Relaxed structures: Ge3Si2C

Films of Ge3Si2C with (11-20) faces were cut to different thicknesses. Each has the bulk's composition, and bare surfaces. Indices refer to the conventional cell of the ordered crystal (P3m1). The in-plane lattice was held at the bulk's, and all atoms relaxed.

The (11-20) surface of Ge3Si2C (P3m1), 3.7 Å film, relaxed in r2SCAN:
12
Lattice="9.1783 0 0 0 6.3867 0 0 0 14.8335" pbc="T T F"
Ge 4.673 3.554 5.958
Ge 7.848 1.065 6.107
Si 6.806 3.048 7.042
Si 0.772 0.728 7.261
C 1.612 5.485 7.282
Ge 3.53 5.281 7.362
Ge 3.53 2.087 7.472
C 1.612 2.292 7.551
Si 0.772 3.921 7.573
Si 6.806 6.241 7.792
Ge 7.848 4.258 8.726
Ge 4.673 0.361 8.875

The (11-20) surface of Ge3Si2C (P3m1), 3.7 Å film, relaxed in PBEsol:
12
Lattice="9.2055 0 0 0 6.3484 0 0 0 14.8335" pbc="T T F"
Ge 4.704 3.54 5.953
Ge 7.882 1.086 6.07
Si 6.815 3.021 7.09
Si 0.76 0.712 7.265
C 1.617 5.443 7.281
Ge 3.538 5.242 7.371
Ge 3.538 2.068 7.462
C 1.617 2.269 7.553
Si 0.76 3.887 7.569
Si 6.815 6.196 7.744
Ge 7.882 4.26 8.764
Ge 4.704 0.366 8.88

The (11-20) surface of Ge3Si2C (P3m1), 5.5 Å film, relaxed in r2SCAN:
18
Lattice="9.1783 0 0 0 6.3867 0 0 0 16.6669" pbc="T T F"
Ge 7.863 0.943 5.946
Ge 4.382 2.877 5.993
Ge 3.596 5.138 6.847
Si 6.715 2.866 6.917
Si 0.817 0.943 7.086
C 1.729 5.646 7.535
Ge 4.828 0.265 8.333
Si 7.232 0.538 8.333
C 1.472 2.293 8.333
Ge 3.503 2.499 8.333
Si 0.814 4.158 8.333
Ge 7.669 4.514 8.333
C 1.729 5.646 9.132
Si 0.817 0.943 9.58
Si 6.715 2.866 9.75
Ge 3.596 5.138 9.82
Ge 7.863 0.943 10.721
Ge 4.382 2.877 10.674

The (11-20) surface of Ge3Si2C (P3m1), 5.5 Å film, relaxed in PBEsol:
18
Lattice="9.2055 0 0 0 6.3484 0 0 0 16.6669" pbc="T T F"
Ge 7.881 0.926 5.943
Ge 4.405 2.819 6.002
Ge 3.616 5.092 6.888
Si 6.708 2.834 6.977
Si 0.816 0.927 7.089
C 1.743 5.611 7.545
Ge 4.865 0.331 8.333
Si 7.284 0.58 8.333
C 1.464 2.278 8.333
Ge 3.484 2.525 8.333
Si 0.812 4.125 8.333
Ge 7.697 4.529 8.333
C 1.743 5.611 9.122
Si 0.816 0.927 9.578
Si 6.708 2.834 9.69
Ge 3.616 5.092 9.778
Ge 7.881 0.926 10.723
Ge 4.405 2.819 10.665

The (11-20) surface of Ge3Si2C (P3m1), 7.3 Å film, relaxed in r2SCAN:
24
Lattice="9.1783 0 0 0 6.3867 0 0 0 18.5004" pbc="T T F"
Ge 4.368 2.953 5.846
Ge 7.956 0.917 5.938
Si 6.758 2.879 6.653
Ge 3.462 5.119 6.74
Si 0.884 0.867 7.229
C 1.652 5.556 7.199
Si 6.996 0.238 8.111
Ge 3.573 2.36 8.205
Ge 4.611 0.176 8.267
Ge 7.723 4.324 8.286
C 1.541 2.244 8.353
Si 0.956 4.299 8.376
Si 0.956 1.106 10.125
C 1.541 5.438 10.147
Ge 7.723 1.13 10.214
Ge 4.611 3.369 10.234
Ge 3.573 5.554 10.295
Si 6.996 3.432 10.39
C 1.652 2.363 11.302
Si 0.884 4.061 11.271
Ge 3.462 1.926 11.76
Si 6.758 6.073 11.847
Ge 7.956 4.111 12.563
Ge 4.368 6.146 12.654

The (11-20) surface of Ge3Si2C (P3m1), 7.3 Å film, relaxed in PBEsol:
24
Lattice="9.2055 0 0 0 6.3484 0 0 0 18.5004" pbc="T T F"
Ge 8.034 0.911 5.856
Ge 4.389 2.856 5.866
Si 6.766 2.77 6.742
Ge 3.477 5.045 6.738
Si 0.873 0.867 7.225
C 1.68 5.528 7.208
Si 7.046 0.333 8.066
Ge 3.537 2.376 8.228
Ge 4.632 0.189 8.251
Ge 7.736 4.336 8.291
C 1.505 2.239 8.394
Si 0.955 4.293 8.411
Si 0.955 1.119 10.089
C 1.505 5.413 10.107
Ge 7.736 1.161 10.21
Ge 4.632 3.363 10.25
Ge 3.537 5.55 10.273
Si 7.046 3.507 10.434
C 1.68 2.353 11.292
Si 0.873 4.041 11.275
Ge 3.477 1.871 11.763
Si 6.766 5.944 11.758
Ge 8.034 4.086 12.644
Ge 4.389 6.03 12.635

The (11-20) surface of Ge3Si2C (P3m1), 9.2 Å film, relaxed in r2SCAN:
30
Lattice="9.1783 0 0 0 6.3867 0 0 0 20.3338" pbc="T T F"
Ge 4.316 2.873 5.843
Ge 8.029 0.905 5.89
Si 6.747 2.805 6.652
Ge 3.389 5.079 6.656
C 1.638 5.561 7.249
Si 0.872 0.867 7.283
Si 7.053 0.237 8.082
Ge 4.607 0.121 8.166
Ge 3.541 2.303 8.18
Ge 7.742 4.323 8.192
C 1.526 2.224 8.518
Si 0.975 4.342 8.521
Ge 7.816 1.16 10.167
Si 1.034 1.273 10.167
Ge 4.521 3.265 10.167
Si 6.875 3.33 10.167
C 1.521 5.262 10.167
Ge 3.565 5.456 10.167
C 1.526 2.224 11.815
Si 0.975 4.342 11.813
Ge 7.742 4.323 12.142
Ge 4.607 0.121 12.168
Ge 3.541 2.303 12.153
Si 7.053 0.237 12.252
Si 0.872 0.867 13.051
C 1.638 5.561 13.085
Si 6.747 2.805 13.682
Ge 3.389 5.079 13.678
Ge 8.029 0.905 14.444
Ge 4.316 2.873 14.491

The (11-20) surface of Ge3Si2C (P3m1), 9.2 Å film, relaxed in PBEsol:
30
Lattice="9.2055 0 0 0 6.3484 0 0 0 20.3338" pbc="T T F"
Ge 4.338 2.782 5.845
Ge 8.099 0.877 5.851
Ge 3.393 5.018 6.623
Si 6.759 2.704 6.705
Si 0.867 0.877 7.295
C 1.664 5.536 7.268
Ge 4.616 0.122 8.148
Si 7.089 0.284 8.062
Ge 3.521 2.32 8.183
Ge 7.758 4.31 8.17
C 1.514 2.236 8.536
Si 0.975 4.318 8.533
Si 1.039 1.238 10.167
Ge 7.853 1.171 10.167
Ge 4.542 3.26 10.167
Si 6.907 3.347 10.167
C 1.5 5.284 10.167
Ge 3.548 5.46 10.167
C 1.514 2.236 11.798
Si 0.975 4.318 11.801
Ge 4.616 0.122 12.186
Ge 3.521 2.32 12.151
Ge 7.758 4.31 12.164
Si 7.089 0.284 12.272
Si 0.867 0.877 13.039
C 1.664 5.536 13.066
Si 6.759 2.704 13.628
Ge 3.393 5.018 13.711
Ge 8.099 0.877 14.483
Ge 4.338 2.782 14.488
